Relaxed structures: AlGa3AsP3

One point defect at a time was put into AlGa3AsP3: Ga vacancy; Ga-on-P antisite. The perfect cell has 32 atoms. Its lattice was held, and the atoms relaxed.

A neutral Ga vacancy in AlGa3AsP3 (R3m), 32-atom cell, spin-polarized, relaxed in PBEsol (VASP):
31
Lattice="-5.4978 -5.4978 5.4978 5.5008 -5.4993 5.4993 5.4993 5.4993 5.5008" pbc="T T T"
As 1.154 1.154 1.181
P -1.293 -1.293 1.371
Ga 2.709 0.005 2.715
Ga -0.036 -2.693 2.776
P -1.376 -4.126 4.133
P 1.383 -1.369 4.13
Al -2.794 -2.794 5.501
Al 2.819 -2.736 5.459
Ga -0.023 -0.023 5.489
Ga 5.474 -0.013 5.477
Al 2.835 2.835 5.485
P -1.373 -6.86 6.883
As 1.399 -4.113 6.888
P -1.398 -1.398 6.88
P 4.139 -1.374 6.885
As 1.401 1.401 6.884
As 6.886 1.398 6.89
Ga 5.506 -2.79 8.214
Ga -0.035 -8.233 8.3
Ga 2.808 -5.536 8.276
Ga -0.009 -2.681 8.311
Ga 2.765 -0.037 8.302
P 1.374 -6.876 9.632
P -1.389 -4.115 9.6
P 4.132 -4.117 9.629
P 6.883 -1.39 9.602
P -1.298 -9.657 9.674
P 1.342 -1.3 9.676
Al 2.765 -2.68 10.958
Ga 5.488 -0.026 10.976
Ga 2.82 -5.508 13.811

A neutral Ga-on-P antisite in AlGa3AsP3 (R3m), 32-atom cell, spin-polarized, relaxed in PBEsol (VASP):
32
Lattice="-5.4978 -5.4978 5.4978 5.5008 -5.4993 5.4993 5.4993 5.4993 5.5008" pbc="T T T"
Ga -0.046 -2.755 2.76
Ga 2.752 -0.123 2.77
P 1.338 -1.429 4.118
Ga -0.005 -0.012 5.444
Al -2.696 -2.738 5.491
Al 2.758 -2.739 5.492
Ga 5.48 -0.123 5.498
As 1.43 1.38 6.82
P 4.145 -6.824 6.899
As -4.099 -4.133 6.895
As 1.32 -4.108 6.93
P 4.132 -1.429 6.912
Ga -0.004 -8.242 8.254
Ga 2.753 -5.513 8.294
Ga 5.49 -2.755 8.296
Ga -0.058 -2.584 8.308
Ga 2.807 -0.012 8.255
P -1.371 -9.617 9.621
P 1.4 -6.923 9.624
Ga -1.346 -4.197 9.596
P 4.125 -4.134 9.622
P 1.401 -1.311 9.626
P 6.85 -1.325 9.606
P 4.127 1.365 9.626
Al 2.76 -2.738 10.946
Al 8.278 -2.586 10.972
Ga 5.455 -0.014 10.998
P 4.125 -6.81 12.349
As 1.355 -4.133 12.349
P 4.126 -1.423 12.351
Ga 2.772 -5.487 13.761
Ga 5.489 -5.487 16.478
